Computed properties of ZrV2IrSi4 (Pm)

This crystal was derived from ZrTi2IrSi4 (Pm; itself made from TiSi by substitution) by replacing Ti by V.

Structure relaxed by PBEsol in the program VASP. Also run on that structure: SCAN (VASP). Relaxed separately: the machine-learned potential PET-OMat-S.

Computing times, on virtual CPUs of a shared server
Method | k-points | One run
PBEsol (VASP) | 8×10×6 | 4.1 min on 6 CPUs
SCAN (VASP) | 8×10×6 | 8.6 min on 8 CPUs
PET-OMat-S | n/a | under 1 s on 1 CPU
One run is the wall time to compute the 8-atom cell from scratch, at fixed geometry with those k-points, plus any analysis of its bands, orbitals and charges, which differs between methods.

A machine-learned potential finds that this structure, once disturbed, distorts and gains at least 30 meV per atom. The density of states is a broadened average over interpolated bands, and can be 20% or more from the value at the Fermi level itself. Bulk ZrV2IrSi4 was computed with parallel spins. At its relaxed geometry under PBEsol, one antiparallel start ends about 25 meV per magnetic atom higher, and no other order was tried.

Property | Method and value
Formation energy (eV/atom) | PBEsol gives −0.519, PET-OMat-S gives −0.456
Spin moment per atom (μB) | PBEsol gives 0.13, SCAN gives 0.33
Volume per atom (Å³) | PBEsol gives 14.21, PET-OMat-S gives 14.56
Bulk modulus (GPa) | PET-OMat-S gives 161
Density of states at E_F (states/eV per atom) | PBEsol gives 0.71, SCAN gives 0.48

It has no band gap in PBEsol, and the states at the Fermi level are mainly V d.

At 0 K, PET-OMat-S finds it unstable, with imaginary vibration in a supercell of 64 atoms (down to 71i cm⁻¹).

The crystal is monoclinic (Pm). Its primitive cell in extended XYZ format, in Å:
8
Lattice="-0.328 0 -5.0135 0 3.8374 0 5.9157 0 0.127" pbc="T T T"
Si 2.722 1.919 -4.196
Si 2.59 0 -0.726
Si 5.509 0 -1.668
Si 0.261 1.919 -3.261
V 3.848 1.919 -1.691
V 1.02 1.919 -0.826
Zr 4.593 0 -4.192
Ir 1.807 0 -2.985